Crystal record: BaGa2SnO6 (R32)

BaGa2SnO6 was built from BaAl2ZrO6 (R32; itself made from LaAlO3 by substitution) by replacing Zr by Sn, then replacing Al by Ga.

Method
The geometry is from PBEsol (VASP, 520 eV cutoff) under symmetry constraints. Single-point runs followed with r2SCAN+rVV10 (VASP). Values from the machine-learned potential PET-OMat-S follow a separate relaxation.

Computing times, on virtual CPUs of a shared server
Method | k-points | One run
PBEsol (VASP) | 7×7×7 | 3.5 min on 1 CPU
r2SCAN+rVV10 (VASP) | 7×7×7 | 9.2 min on 1 CPU
PET-OMat-S | n/a | under 1 s on 1 CPU
One run is the wall time to compute the 10-atom cell from scratch, at fixed geometry with those k-points, plus any analysis of its bands, orbitals and charges, which differs between methods.

A machine-learned potential finds that this structure, once disturbed, distorts and gains at least 139 meV per atom.

Structure
Trigonal, R32 (No. 155, hexagonal axes), with a = 5.474 Å, c = 13.654 Å
O 9d (0, 0.4567, 0), 9e (0, 0.6276, 1/2)
Ga 6c (0, 0, 0.2564)
Sn 3b (0, 0, 1/2)
Ba 3a (0, 0, 0)

Ba has 3 O at 2.50 Å; Ga has 6 O at 1.91 to 2.12 Å; Sn has 3 O at 2.04 Å.

Properties
Property | Method and value
Band gap (eV) | PBEsol gives 0.00, r2SCAN+rVV10 gives 0.41
Formation energy (eV/atom) | PBEsol gives −1.885
Volume per atom (Å³) | PBEsol gives 11.81, PET-OMat-S gives 12.45

It has no band gap in PBEsol.

Stability
At 0 K, PET-OMat-S finds it unstable, with imaginary vibration at the zone centre (down to 232i cm⁻¹).